Relaxed structures from a DFT study of B on S's site in CdS (F-43m)

They can include metastable forms and reference structures, such as a clean host or a free molecule. Learned potentials proposed many of the starting structures, and made any amorphous part.

A periodic cell (BCd64S63, charge -1, atomic moments summing to 1.1 μB), relaxed in r2SCAN:
128
Lattice="-11.755 0 11.755 0 11.755 11.755 -11.755 11.755 0" pbc="T T T"
Cd -8.825 5.902 2.93
Cd -11.755 8.925 2.891
Cd -14.621 11.766 2.887
Cd -9.099 12.066 3.026
Cd -11.465 14.449 2.994
S -4.394 4.404 4.391
S -7.337 7.354 4.399
S -13.219 13.217 4.443
S -10.288 10.285 4.467
Cd -5.849 0.006 5.846
Cd -11.757 5.931 5.835
Cd -2.945 8.789 5.848
Cd -8.818 2.944 5.873
Cd -5.864 5.876 5.853
Cd -14.692 8.836 5.865
Cd -8.8 8.816 5.884
Cd -11.779 11.739 5.921
Cd -5.866 11.742 5.894
Cd -14.686 14.697 5.875
Cd -11.758 17.63 5.884
S -7.336 4.416 7.33
S -4.406 7.335 7.347
S -10.286 7.352 7.348
S -16.162 13.227 7.346
S -13.248 10.275 7.394
S -7.326 10.269 7.374
S -10.276 13.232 7.355
S -13.232 16.17 7.363
Cd -5.883 2.941 8.818
Cd -14.699 5.896 8.818
Cd -8.811 5.876 8.809
Cd -17.635 8.836 8.825
Cd -11.76 8.799 8.839
Cd -5.865 8.789 8.847
Cd -0.012 8.816 8.81
Cd -2.944 11.744 8.8
Cd -14.725 11.759 8.848
Cd -8.81 11.757 8.815
Cd -11.751 14.699 8.82
Cd -14.703 17.631 8.841
S -10.317 4.423 10.231
S -19.108 13.22 10.25
S -13.226 7.334 10.322
S -7.345 7.326 10.303
S -16.201 10.306 10.332
S -10.282 10.286 10.288
S -4.401 10.284 10.291
S -13.224 13.23 10.292
S -7.341 13.233 10.283
S -16.173 16.159 10.301
S -10.285 16.177 10.29
S -13.23 19.11 10.295
Cd -11.476 0.312 11.672
Cd -9.112 2.695 11.7
Cd -14.627 2.958 11.776
Cd -11.77 5.825 11.789
Cd -17.633 5.909 11.765
Cd -14.711 8.82 11.765
Cd -8.82 8.812 11.758
Cd -20.567 8.926 11.805
Cd -17.708 11.768 11.805
Cd -11.755 11.755 11.757
Cd -5.867 11.769 11.753
Cd -14.694 14.693 11.766
Cd -8.814 14.703 11.754
Cd -17.684 17.57 11.803
Cd -11.742 17.657 11.763
Cd -14.635 20.633 11.794
S -19.222 16.046 13.132
S -13.111 22.174 13.109
S -10.286 7.333 13.222
S -13.226 10.29 13.23
S -7.344 10.292 13.215
B -22.036 13.207 13.225
S -16.18 13.236 13.235
S -10.285 13.23 13.223
S -4.39 13.237 13.211
S -13.219 16.176 13.223
S -7.35 16.176 13.224
S -16.162 19.108 13.186
S -10.284 19.143 13.225
S -13.101 4.289 13.313
S -16.161 7.351 13.262
S -19.213 10.42 13.344
Cd -14.637 5.814 14.644
Cd -11.751 8.812 14.689
Cd -5.862 8.819 14.68
Cd -17.686 8.878 14.655
Cd -14.703 11.768 14.693
Cd -8.816 11.756 14.691
Cd -17.7 14.71 14.667
Cd -11.755 14.704 14.693
Cd -5.874 14.695 14.68
Cd -20.557 17.58 14.653
Cd -14.692 17.663 14.682
S -13.222 7.325 16.145
S -16.188 16.18 16.123
S -19.101 19.088 16.122
S -13.215 19.161 16.115
S -16.128 22.062 16.115
S -16.164 10.282 16.158
S -10.289 10.286 16.159
S -19.083 13.245 16.229
S -13.228 13.233 16.162
S -7.346 13.232 16.154
S -22.007 16.177 16.214
S -10.284 16.177 16.158
Cd -8.81 8.798 17.607
Cd -11.759 11.757 17.631
Cd -14.723 14.714 17.601
Cd -17.628 17.65 17.625
Cd -20.525 14.737 17.694
S -13.257 16.216 19.039
S -13.24 10.27 19.075
S -16.16 13.242 19.101
S -10.293 13.232 19.091
S -22.039 19.108 19.099
S -16.163 19.126 19.099
S -19.08 22.031 19.053
S -19.069 16.217 19.16
Cd -8.792 11.739 20.528
Cd -11.799 14.739 20.505
Cd -17.603 14.714 20.596
Cd -20.568 17.686 20.611
S -13.239 13.249 21.975
S -22.037 22.042 21.986
S -16.139 16.181 22.076
S -19.111 19.161 22.088

A periodic cell (BCd64S63, charge +1), relaxed in r2SCAN:
128
Lattice="-11.755 0 11.755 0 11.755 11.755 -11.755 11.755 0" pbc="T T T"
Cd -11.735 8.922 2.943
Cd -5.857 2.937 2.969
Cd -8.796 5.811 2.993
Cd -5.829 8.754 2.973
Cd -14.651 11.795 2.974
S -13.117 13.328 4.309
S -4.401 4.437 4.418
S -7.361 7.366 4.413
S -10.245 10.342 4.428
Cd -2.89 2.956 5.835
Cd -14.661 8.82 5.841
Cd -11.769 11.813 5.836
Cd -8.869 14.644 5.812
Cd -11.738 5.896 5.871
Cd -5.874 5.897 5.895
Cd -8.826 8.84 5.916
Cd -2.971 8.83 5.859
Cd -5.892 11.747 5.902
Cd -17.613 11.775 5.921
Cd -8.815 2.893 5.951
S -13.19 10.296 7.297
S -7.345 4.422 7.361
S -10.263 7.326 7.368
S -4.391 7.357 7.372
S -7.328 10.273 7.382
S -10.29 13.222 7.357
S -16.156 13.286 7.361
S -13.218 16.187 7.364
Cd -0.282 8.435 8.472
Cd -14.633 11.786 8.741
Cd -8.829 17.429 8.674
Cd -14.668 5.875 8.793
Cd -11.738 8.836 8.795
Cd -8.81 11.762 8.825
Cd -11.773 14.677 8.814
Cd -11.768 2.967 8.852
Cd -5.882 2.998 8.862
Cd -8.812 5.856 8.876
Cd -5.861 8.813 8.866
Cd -2.896 11.766 8.904
Cd -20.391 11.888 8.93
Cd -14.72 17.619 8.862
S -16.087 10.283 10.192
S -10.274 4.373 10.347
S -7.336 7.338 10.322
S -13.217 7.362 10.257
S -10.272 10.283 10.287
S -4.389 10.293 10.325
S -13.219 13.209 10.298
S -7.324 13.221 10.286
S -10.278 16.127 10.286
S -16.151 16.171 10.358
S -13.212 19.099 10.366
S -19.142 13.427 10.469
S -21.456 10.733 11.211
Cd -17.468 11.888 11.546
Cd -8.842 19.957 11.567
Cd -14.648 2.928 11.745
Cd -11.761 5.9 11.741
Cd -14.67 8.826 11.74
Cd -8.809 8.828 11.773
Cd -11.729 11.752 11.758
Cd -5.863 11.78 11.789
Cd -14.686 14.656 11.782
Cd -8.787 14.676 11.768
Cd -11.771 17.529 11.78
Cd -17.679 17.605 11.823
Cd -14.621 20.697 11.835
Cd -21.004 14.527 12.117
Cd -23.295 12.405 12.274
B -20.314 10.892 12.644
S -18.81 9.858 12.651
S -13.19 4.401 13.219
S -16.14 7.328 13.194
S -10.28 7.35 13.231
S -13.208 10.278 13.221
S -7.329 10.29 13.238
S -10.261 13.212 13.235
S -4.383 13.243 13.242
S -19.211 16.081 13.217
S -7.322 16.16 13.23
S -16.129 19.126 13.211
S -13.081 22.223 13.207
S -16.164 13.19 13.254
S -13.229 16.109 13.266
S -10.331 19.013 13.285
Cd -23.266 14.498 14.31
Cd -20.629 11.862 14.611
Cd -14.657 5.86 14.682
Cd -11.738 8.819 14.697
Cd -14.654 11.74 14.7
Cd -8.785 11.759 14.711
Cd -17.678 14.688 14.676
Cd -11.726 14.661 14.723
Cd -20.559 17.647 14.707
Cd -14.687 17.643 14.692
Cd -17.596 20.592 14.696
S -22.065 16.053 16.021
S -16.184 10.294 16.144
S -19.122 13.175 16.139
S -16.154 16.128 16.124
S -13.18 19.12 16.121
S -13.227 7.363 16.167
S -10.262 10.28 16.172
S -13.193 13.186 16.192
S -7.336 13.224 16.2
S -10.268 16.115 16.214
S -19.082 19.116 16.168
S -16.147 22.077 16.179
Cd -11.766 5.754 17.486
Cd -14.687 14.681 17.621
Cd -17.61 17.612 17.594
Cd -20.539 20.598 17.637
Cd -11.688 11.754 17.654
S -19.062 16.052 18.988
S -22.006 18.996 19.005
S -16.13 19.082 19.049
S -13.218 10.295 19.106
S -16.109 13.17 19.101
S -13.204 16.149 19.077
S -10.26 13.165 19.217
S -19.12 22.062 19.179
Cd -17.604 14.648 20.539
Cd -17.575 20.556 20.523
S -19.011 18.868 21.812
S -16.117 16.113 21.994
S -13.121 13.183 22.111
Cd -17.558 17.555 23.494

A periodic cell (BCd64S63, charge +3), relaxed in r2SCAN:
128
Lattice="-11.755 0 11.755 0 11.755 11.755 -11.755 11.755 0" pbc="T T T"
Cd -8.81 8.802 0.006
Cd -11.601 11.658 0.133
Cd -11.736 8.804 2.935
Cd -5.991 8.926 2.936
Cd -14.638 11.744 3.01
Cd -3.301 6.231 3.203
S -10.286 10.381 4.308
S -13.085 13.283 4.279
S -4.411 4.366 4.393
S -7.349 7.343 4.412
Cd -8.825 8.907 5.784
Cd -5.96 11.762 5.806
Cd -14.612 14.665 5.839
Cd -11.74 17.526 5.842
Cd -5.888 5.848 5.877
Cd -14.693 8.817 5.884
Cd -2.929 8.799 5.878
Cd -17.615 11.755 5.887
Cd -11.76 11.777 5.868
S -7.372 4.363 7.343
S -4.419 7.331 7.341
S -10.356 7.413 7.271
S -13.244 10.324 7.324
S -7.345 10.27 7.347
S -10.282 13.226 7.338
S -16.184 13.282 7.329
S -13.224 16.141 7.345
Cd -8.582 6.188 8.491
Cd -3.288 11.464 8.473
Cd -14.676 5.887 8.821
Cd -17.618 8.817 8.801
Cd -5.895 8.785 8.823
Cd -11.774 8.901 8.801
Cd -14.718 11.806 8.793
Cd -8.825 11.759 8.799
Cd -11.748 14.679 8.825
Cd -5.942 14.713 8.815
Cd -14.714 17.596 8.805
Cd -8.847 17.639 8.798
Cd -11.753 20.507 8.827
Cd -20.492 11.738 8.86
Cd -17.679 14.668 8.889
S -7.374 7.319 10.318
S -13.224 7.375 10.282
S -16.186 10.322 10.26
S -10.287 10.294 10.288
S -4.422 10.266 10.312
S -13.235 13.224 10.28
S -7.359 13.224 10.281
S -16.179 16.138 10.286
S -10.288 16.164 10.273
S -13.237 19.069 10.274
S -19.231 13.282 10.41
S -10.589 4.015 10.638
B -12.082 3.274 11.387
Cd -14.708 8.896 11.732
Cd -5.948 11.74 11.748
Cd -17.646 11.776 11.736
Cd -8.85 14.691 11.747
Cd -5.961 17.656 11.73
Cd -11.681 6.197 11.816
Cd -8.818 8.865 11.756
Cd -11.77 11.773 11.752
Cd -14.699 14.677 11.761
Cd -3.278 14.669 11.834
Cd -17.68 17.533 11.764
Cd -11.76 17.605 11.753
Cd -14.683 20.515 11.753
Cd -20.728 14.167 12.33
S -12.825 4.003 12.888
S -16.253 7.434 13.168
S -13.229 10.29 13.23
S -7.342 10.266 13.243
S -19.211 10.389 13.215
S -16.181 13.219 13.227
S -10.29 13.216 13.226
S -19.2 16.052 13.191
S -13.239 16.157 13.218
S -7.367 16.166 13.209
S -16.21 19.072 13.183
S -10.294 19.097 13.206
S -13.213 22.057 13.21
S -10.182 7.387 13.329
S -4.471 13.13 13.305
Cd -20.768 11.977 14.5
Cd -22.93 14.184 14.526
Cd -11.753 8.865 14.7
Cd -8.829 11.745 14.685
Cd -14.722 11.756 14.691
Cd -17.635 14.703 14.693
Cd -11.771 14.689 14.668
Cd -5.954 14.694 14.69
Cd -14.715 17.634 14.656
Cd -8.827 17.646 14.681
Cd -17.615 20.557 14.701
Cd -20.499 17.56 14.761
S -19.172 13.223 16.095
S -22.062 16.057 16.07
S -16.178 16.178 16.147
S -10.296 16.162 16.143
S -13.254 19.123 16.124
S -13.193 7.327 16.155
S -16.172 10.271 16.178
S -10.265 10.267 16.174
S -13.231 13.216 16.156
S -7.344 13.193 16.16
S -19.081 19.095 16.18
S -16.152 22.038 16.168
Cd -8.812 14.692 17.547
Cd -11.779 17.653 17.539
Cd -11.758 11.74 17.569
Cd -20.566 14.703 17.637
Cd -14.701 14.707 17.565
Cd -17.614 17.642 17.648
Cd -20.559 20.556 17.647
S -10.186 13.125 19.027
S -16.221 13.274 19.048
S -13.191 10.277 19.105
S -19.112 16.183 19.09
S -13.236 16.188 19.062
S -22.074 19.074 19.056
S -16.135 19.091 19.12
S -19.09 22.038 19.103
Cd -11.657 14.674 20.191
S -16.187 16.192 22.027
S -19.129 19.125 22.002
S -22.041 22.05 22.034
S -12.884 13.573 22.343

A periodic cell (BCd64S63, charge -2, atomic moments summing to 0.6 μB), relaxed in r2SCAN:
128
Lattice="-11.755 0 11.755 0 11.755 11.755 -11.755 11.755 0" pbc="T T T"
Cd -5.845 2.93 2.93
Cd -8.822 5.887 2.936
Cd -14.564 11.784 2.919
Cd -9.184 11.86 2.862
S -4.393 4.401 4.409
S -7.337 7.33 4.414
S -13.138 13.305 4.351
S -10.329 10.2 4.487
Cd -11.783 11.779 5.833
Cd -14.647 14.662 5.837
Cd -8.824 2.934 5.892
Cd -5.868 5.863 5.873
Cd -0.002 5.886 5.889
Cd -14.695 8.827 5.876
Cd -8.811 8.795 5.895
Cd -2.944 8.817 5.871
Cd -17.601 11.763 5.87
S -7.341 4.405 7.345
S -4.408 7.34 7.348
S -10.285 13.222 7.341
S -16.163 13.252 7.35
S -10.311 7.341 7.354
S -13.248 10.309 7.357
S -7.342 10.275 7.358
S -13.228 16.159 7.353
Cd -14.695 5.873 8.825
Cd -8.812 5.889 8.807
Cd -17.634 8.829 8.828
Cd -11.775 8.828 8.81
Cd -5.872 8.818 8.823
Cd -0.007 8.791 8.8
Cd -14.728 11.764 8.833
Cd -8.82 11.761 8.805
Cd -11.747 14.689 8.807
Cd -14.705 17.616 8.822
Cd -20.548 11.78 8.872
Cd -17.681 14.663 8.861
S -10.34 4.485 10.221
S -13.255 7.377 10.293
S -7.343 7.351 10.287
S -16.213 10.325 10.32
S -10.289 10.288 10.287
S -4.402 10.276 10.287
S -13.232 13.231 10.293
S -7.338 13.215 10.291
S -19.189 13.307 10.349
S -16.178 16.157 10.289
S -10.281 16.16 10.289
S -13.235 19.083 10.283
Cd -14.566 2.912 11.777
Cd -17.596 5.86 11.761
Cd -11.794 5.877 11.765
Cd -20.538 8.844 11.775
Cd -14.733 8.843 11.762
Cd -8.819 8.813 11.76
Cd -17.766 11.787 11.784
Cd -11.764 11.757 11.756
Cd -5.842 11.765 11.764
Cd -23.147 11.851 11.841
Cd -14.726 14.686 11.77
Cd -8.806 14.695 11.755
Cd -17.669 17.603 11.778
Cd -11.75 17.642 11.763
Cd -14.669 20.588 11.778
Cd -9.25 2.885 11.918
S -16.155 7.34 13.244
S -10.282 7.348 13.23
S -13.233 10.292 13.235
S -7.337 10.291 13.222
B -22.041 13.161 13.223
S -16.2 13.225 13.23
S -10.285 13.223 13.228
S -4.371 13.223 13.226
S -19.166 16.138 13.173
S -13.232 16.158 13.224
S -7.338 16.157 13.232
S -16.17 19.095 13.212
S -10.287 19.103 13.229
S -13.176 22.056 13.161
S -13.154 4.38 13.285
S -19.156 10.306 13.296
Cd -23.072 14.634 14.541
Cd -14.656 5.846 14.674
Cd -17.66 8.836 14.672
Cd -11.75 8.814 14.694
Cd -14.728 11.768 14.691
Cd -8.806 11.756 14.698
Cd -17.755 14.671 14.682
Cd -11.765 14.696 14.699
Cd -20.526 17.633 14.694
Cd -14.729 17.617 14.696
Cd -17.592 20.598 14.694
Cd -11.791 20.598 14.683
S -19.15 13.152 16.148
S -16.208 16.133 16.141
S -16.114 22.079 16.14
S -13.225 7.35 16.166
S -16.169 10.277 16.165
S -10.28 10.287 16.169
S -13.231 13.216 16.165
S -7.339 13.23 16.163
S -21.979 16.237 16.236
S -10.29 16.16 16.167
S -19.067 19.133 16.167
S -13.253 19.082 16.159
Cd -17.656 11.77 17.614
Cd -11.75 11.762 17.65
Cd -20.53 14.677 17.61
Cd -14.726 14.691 17.623
Cd -17.627 17.631 17.635
Cd -11.777 17.631 17.637
Cd -20.551 20.584 17.647
S -13.229 10.274 19.094
S -16.161 13.201 19.105
S -10.286 13.222 19.115
S -13.248 16.149 19.093
S -19.072 16.15 19.123
S -22.014 19.093 19.101
S -16.162 19.107 19.11
S -19.081 22.065 19.103
Cd -14.668 11.768 20.594
Cd -17.595 14.688 20.59
Cd -11.79 14.676 20.607
Cd -20.548 17.632 20.577
S -21.999 21.95 21.967
S -13.173 13.148 22.063
S -16.114 16.13 22.075
S -19.073 19.083 22.057

A periodic cell (BCd64S63, atomic moments summing to 1.7 μB), relaxed in r2SCAN:
128
Lattice="-11.755 0 11.755 0 11.755 11.755 -11.755 11.755 0" pbc="T T T"
Cd -5.87 5.874 0.002
Cd -5.869 2.938 2.935
Cd -8.815 5.879 2.936
Cd -11.754 8.821 2.939
Cd -14.675 11.759 2.941
S -4.406 4.405 4.41
S -7.35 7.348 4.406
S -10.283 10.311 4.383
S -13.19 13.231 4.387
Cd -5.874 0.001 5.874
Cd -11.755 5.877 5.877
Cd -5.879 5.881 5.876
Cd -14.692 8.817 5.877
Cd -8.822 8.833 5.862
Cd -11.753 11.757 5.88
Cd -14.678 14.692 5.865
Cd -8.817 14.693 5.874
S -7.348 4.405 7.346
S -10.28 7.345 7.345
S -4.407 7.346 7.347
S -13.222 10.284 7.349
S -7.35 10.285 7.346
S -16.163 13.23 7.348
S -13.221 16.16 7.348
S -10.285 13.222 7.353
Cd -8.818 0.003 8.814
Cd -11.752 2.938 8.82
Cd -5.893 2.938 8.829
Cd -14.693 5.876 8.817
Cd -8.82 5.867 8.827
Cd -2.937 5.881 8.817
Cd -17.634 8.817 8.817
Cd -11.754 8.814 8.82
Cd -5.878 8.82 8.816
Cd -14.696 11.756 8.82
Cd -8.814 11.757 8.821
Cd -11.755 14.694 8.82
Cd -5.87 14.692 8.82
Cd -8.815 17.632 8.817
S -10.276 4.377 10.309
S -13.221 7.338 10.292
S -7.347 7.345 10.285
S -16.169 10.285 10.291
S -10.285 10.283 10.288
S -4.404 10.284 10.287
S -19.135 13.231 10.308
S -13.226 13.222 10.289
S -7.341 13.221 10.29
S -16.164 16.161 10.285
S -10.284 16.161 10.289
S -13.22 19.103 10.288
Cd -14.668 2.935 11.76
Cd -11.751 5.865 11.758
Cd -5.892 5.866 11.756
Cd -20.571 8.821 11.754
Cd -14.695 8.816 11.756
Cd -8.816 8.817 11.757
Cd -23.41 11.842 11.846
Cd -17.65 11.758 11.752
Cd -11.755 11.756 11.756
Cd -5.868 11.76 11.761
Cd -20.671 14.596 11.846
Cd -14.7 14.693 11.758
Cd -8.814 14.694 11.756
Cd -11.755 17.634 11.757
Cd -14.677 20.589 11.76
S -13.188 4.377 13.242
S -16.162 7.344 13.236
S -10.285 7.344 13.224
S -19.135 10.311 13.232
S -13.227 10.285 13.225
S -7.343 10.285 13.224
B -22.041 13.229 13.225
S -16.174 13.222 13.221
S -10.285 13.222 13.225
S -4.396 13.221 13.228
S -19.135 16.133 13.209
S -13.226 16.16 13.223
S -7.343 16.159 13.226
S -16.162 19.1 13.214
S -10.284 19.101 13.224
S -13.189 22.066 13.217
Cd -20.668 11.841 14.604
Cd -23.407 14.594 14.604
Cd -14.679 5.865 14.693
Cd -17.648 8.834 14.689
Cd -11.755 8.817 14.69
Cd -5.875 8.817 14.692
Cd -14.702 11.76 14.687
Cd -8.815 11.756 14.692
Cd -17.655 14.691 14.689
Cd -11.756 14.694 14.692
Cd -20.575 17.623 14.691
Cd -14.699 17.63 14.692
S -19.136 13.211 16.137
S -22.047 16.132 16.14
S -13.222 7.345 16.165
S -16.165 10.284 16.162
S -10.284 10.282 16.161
S -13.228 13.221 16.158
S -7.343 13.222 16.16
S -16.173 16.153 16.156
S -10.286 16.162 16.16
S -19.102 19.094 16.158
S -13.224 19.098 16.159
S -16.155 22.04 16.159
Cd -14.693 8.82 17.633
Cd -8.816 8.814 17.629
Cd -17.647 11.759 17.619
Cd -11.757 11.756 17.627
Cd -14.699 14.692 17.629
Cd -8.815 14.695 17.627
Cd -23.505 17.621 17.621
Cd -17.633 17.631 17.631
S -13.219 10.285 19.103
S -16.162 13.211 19.102
S -10.284 13.221 19.095
S -19.1 16.155 19.103
S -13.224 16.155 19.102
S -22.044 19.1 19.104
S -16.162 19.099 19.102
S -19.102 22.039 19.101
Cd -14.678 11.759 20.585
Cd -23.503 20.588 20.586
S -16.15 16.153 22.049
S -19.099 19.098 22.046
S -13.187 13.21 22.067
S -22.042 22.066 22.066

A periodic cell (BCd64S63, charge +2, atomic moments summing to 0.5 μB), relaxed in r2SCAN:
128
Lattice="-11.755 0 11.755 0 11.755 11.755 -11.755 11.755 0" pbc="T T T"
Cd -8.836 5.937 2.92
Cd -11.741 8.934 2.859
Cd -6.01 8.946 2.949
Cd -14.615 11.775 2.938
Cd -3.317 6.211 3.208
S -10.273 10.413 4.321
S -13.111 13.253 4.343
S -4.418 4.347 4.397
S -7.354 7.354 4.428
Cd -5.86 0.018 5.847
Cd -8.833 8.934 5.793
Cd -5.878 5.848 5.878
Cd -2.954 8.815 5.894
Cd -11.766 11.749 5.903
Cd -5.93 11.789 5.862
Cd -14.615 14.659 5.867
Cd -11.755 17.571 5.877
S -7.368 4.35 7.331
S -10.348 7.423 7.268
S -16.191 13.269 7.334
S -4.433 7.341 7.358
S -13.255 10.294 7.353
S -7.35 10.289 7.364
S -10.296 13.239 7.35
S -13.243 16.166 7.364
Cd -8.586 6.184 8.473
Cd -3.152 11.61 8.59
Cd -14.704 5.923 8.783
Cd -11.799 8.846 8.839
Cd -5.884 8.826 8.85
Cd -20.534 11.736 8.825
Cd -14.73 11.79 8.806
Cd -8.841 11.767 8.809
Cd -11.76 14.698 8.831
Cd -5.95 14.752 8.806
Cd -14.713 17.634 8.841
Cd -17.687 14.658 8.903
Cd -11.755 20.599 8.86
S -13.207 7.29 10.318
S -7.384 7.33 10.306
S -16.176 10.285 10.273
S -10.314 10.294 10.285
S -4.412 10.322 10.307
S -13.247 13.231 10.28
S -7.373 13.252 10.274
S -16.188 16.151 10.291
S -10.297 16.197 10.269
S -13.235 19.119 10.286
S -19.204 13.226 10.389
S -10.607 3.772 10.548
B -12.013 2.805 11.342
Cd -11.704 5.865 11.748
Cd -14.689 8.837 11.729
Cd -5.973 11.754 11.748
Cd -3.292 14.65 11.709
Cd -8.864 14.714 11.74
Cd -5.997 17.702 11.729
Cd -8.887 8.819 11.757
Cd -20.605 8.905 11.751
Cd -17.643 11.735 11.753
Cd -11.788 11.772 11.753
Cd -14.709 14.688 11.764
Cd -17.688 17.554 11.777
Cd -11.757 17.652 11.756
Cd -14.628 20.636 11.766
Cd -23.212 12.05 11.918
Cd -20.758 14.129 12.266
S -12.772 3.672 12.83
S -16.192 19.135 13.137
S -13.119 22.224 13.11
S -10.291 7.279 13.231
S -16.271 7.44 13.191
S -13.25 10.284 13.22
S -7.388 10.254 13.204
S -16.191 13.222 13.22
S -10.305 13.228 13.212
S -19.231 16.047 13.162
S -13.241 16.182 13.203
S -7.388 16.193 13.206
S -10.294 19.148 13.201
S -19.233 10.427 13.263
S -4.484 13.161 13.265
Cd -20.787 12.086 14.532
Cd -11.78 8.799 14.639
Cd -22.948 14.199 14.63
Cd -14.718 17.687 14.621
Cd -5.865 8.83 14.665
Cd -8.847 11.742 14.663
Cd -14.741 11.752 14.684
Cd -17.674 14.707 14.671
Cd -11.783 14.705 14.659
Cd -5.958 14.705 14.653
Cd -20.538 17.572 14.714
S -13.246 19.208 16.045
S -10.299 10.233 16.105
S -13.25 13.229 16.133
S -7.356 13.202 16.12
S -22.067 16.109 16.118
S -16.197 16.215 16.087
S -10.304 16.187 16.116
S -19.103 19.112 16.124
S -16.149 22.078 16.109
S -13.225 7.333 16.163
S -16.186 10.287 16.188
S -19.14 13.25 16.157
Cd -11.775 11.715 17.515
Cd -14.74 14.738 17.522
Cd -8.827 14.697 17.521
Cd -11.781 17.732 17.469
Cd -8.819 8.809 17.609
Cd -17.635 17.661 17.605
Cd -14.702 20.61 17.59
Cd -20.574 14.729 17.654
S -10.216 13.123 18.965
S -13.276 16.277 18.957
S -13.208 10.299 19.089
S -16.194 13.314 19.076
S -19.126 16.234 19.092
S -22.094 19.135 19.071
S -16.158 19.13 19.068
S -19.103 22.055 19.057
Cd -11.76 14.684 20.066
Cd -17.636 20.597 20.529
Cd -20.615 17.696 20.556
S -13.155 13.52 22.007
S -16.234 16.265 22.014
S -19.158 19.193 22.013
S -22.093 22.15 22.068

A periodic cell (BCd27S26, charge +1), relaxed in r2SCAN:
54
Lattice="-8.8163 0 8.8163 0 8.8163 8.8163 -8.8163 8.8163 0" pbc="T T T"
Cd -6.012 6.007 0.11
Cd -5.899 2.894 3.039
Cd -8.678 5.998 3.004
Cd -11.581 8.798 2.971
Cd -3.36 6.311 3.286
S -4.318 4.336 4.441
S -7.124 7.423 4.415
S -10.084 10.256 4.412
Cd -8.614 3.14 5.803
Cd -11.695 5.927 5.911
Cd -5.765 5.867 5.947
Cd -8.702 8.745 5.934
Cd -2.944 8.799 5.938
Cd -11.641 11.663 5.917
Cd -5.883 11.773 5.909
Cd -8.813 14.603 5.92
Cd -14.622 8.796 5.951
S -13.202 10.276 7.449
S -7.276 10.253 7.426
S -10.246 13.156 7.418
S -7.069 4.248 7.452
S -10.183 7.268 7.452
S -4.319 7.328 7.458
B -9.583 2.081 8.66
Cd -8.641 5.739 8.738
Cd -11.655 8.828 8.842
Cd -5.905 8.728 8.907
Cd -8.752 11.735 8.888
Cd -3.505 11.917 8.916
Cd -11.686 14.636 8.92
Cd -17.38 8.958 8.963
Cd -14.75 11.406 9.239
S -9.81 3.499 9.81
S -13.335 7.54 10.316
S -10.145 16.167 10.275
S -7.371 7.219 10.358
S -4.434 10.19 10.413
S -10.249 10.287 10.36
S -13.203 13.164 10.352
S -7.297 13.203 10.375
Cd -14.872 9.283 11.571
Cd -17.016 11.246 11.673
Cd -8.793 8.801 11.766
Cd -14.624 14.666 11.848
Cd -11.682 11.802 11.857
S -16.179 13.169 13.205
S -10.19 13.333 13.238
S -13.152 16.194 13.243
S -10.257 7.343 13.299
S -7.342 10.216 13.307
S -13.177 10.318 13.293
S -10.628 10.833 15.971
S -13.386 13.453 16.159
S -16.223 16.206 16.177

A periodic cell (BCd27S26, charge +3), relaxed in HSE06:
54
Lattice="-8.8163 0 8.8163 0 8.8163 8.8163 -8.8163 8.8163 0" pbc="T T T"
Cd -5.899 5.888 0.053
Cd -5.897 2.951 2.948
Cd -8.783 5.888 2.946
Cd -11.689 8.814 3.071
Cd -3.257 6.227 3.151
S -7.373 7.494 4.324
S -4.404 4.412 4.438
S -10.18 10.326 4.401
Cd -5.684 6.23 5.588
Cd -3.182 8.667 5.656
Cd -11.712 11.74 5.944
Cd -8.815 14.566 5.855
Cd -11.681 5.869 5.976
Cd -14.587 8.813 5.967
Cd -8.815 8.869 5.952
Cd -5.88 11.777 5.953
S -10.224 7.341 7.431
S -4.395 7.348 7.403
S -7.315 10.282 7.411
S -10.26 13.198 7.399
S -13.256 10.325 7.476
S -7.638 3.905 7.782
B -9.136 3.174 8.522
Cd -8.915 17.292 8.742
Cd -11.704 8.868 8.84
Cd -11.8 14.569 8.847
Cd -8.721 6.078 8.935
Cd -5.913 8.827 8.874
Cd -8.79 11.745 8.866
Cd -3.273 11.719 8.944
Cd -14.738 11.286 9.399
S -9.876 3.907 10.02
S -13.335 7.494 10.279
S -10.245 10.282 10.34
S -13.26 13.148 10.342
S -7.334 13.223 10.324
S -10.346 16.107 10.328
S -7.238 7.318 10.418
S -4.437 10.185 10.42
Cd -14.918 9.164 11.554
Cd -8.784 8.824 11.742
Cd -17.074 11.286 11.732
Cd -11.7 11.778 11.777
Cd -14.582 14.655 11.892
S -7.241 10.183 13.221
S -13.248 10.35 13.224
S -16.133 13.148 13.212
S -10.256 7.343 13.257
S -10.249 13.251 13.254
S -13.135 16.134 13.339
Cd -8.717 11.716 14.388
S -16.15 16.107 16.123
S -13.22 13.251 16.223
S -9.985 10.586 16.492

A periodic cell (BCd27S26, charge +2, net moment 1 μB), relaxed in HSE06:
54
Lattice="-8.8163 0 8.8163 0 8.8163 8.8163 -8.8163 8.8163 0" pbc="T T T"
Cd -5.95 5.989 0.047
Cd -5.902 2.969 2.936
Cd -8.794 6 2.883
Cd -11.683 8.815 3.024
Cd -3.257 6.247 3.219
S -7.338 7.499 4.351
S -4.402 4.397 4.459
S -10.191 10.282 4.453
Cd -5.649 6.237 5.617
Cd -3.012 8.774 5.843
Cd -11.702 5.9 5.945
Cd -8.79 14.646 5.937
Cd -14.627 8.806 5.957
Cd -8.813 8.823 5.997
Cd -11.706 11.726 5.966
Cd -5.871 11.794 5.952
S -4.382 7.36 7.425
S -7.316 10.286 7.421
S -10.263 13.211 7.407
S -10.194 7.256 7.467
S -13.217 10.27 7.469
S -7.664 3.667 7.741
B -9.091 2.726 8.522
Cd -11.673 8.814 8.85
Cd -8.737 5.793 8.902
Cd -5.946 8.789 8.895
Cd -3.314 11.727 8.859
Cd -8.791 11.763 8.876
Cd -11.729 14.65 8.884
Cd -17.47 9.013 8.969
Cd -14.734 11.251 9.354
S -9.86 3.639 9.97
S -10.25 16.271 10.236
S -13.323 7.502 10.331
S -10.248 10.279 10.343
S -13.252 13.154 10.3
S -7.336 13.263 10.322
S -7.311 7.22 10.35
S -4.461 10.198 10.394
Cd -14.871 9.212 11.62
Cd -8.782 8.776 11.714
Cd -17.11 11.271 11.776
Cd -11.727 11.785 11.778
Cd -14.61 14.631 11.863
S -7.261 10.184 13.178
S -16.164 13.167 13.245
S -10.264 13.337 13.17
S -10.249 7.357 13.288
S -13.188 10.343 13.296
S -13.169 16.153 13.289
Cd -8.794 11.732 14.3
S -10.264 10.573 16.181
S -13.277 13.336 16.22
S -16.22 16.252 16.208
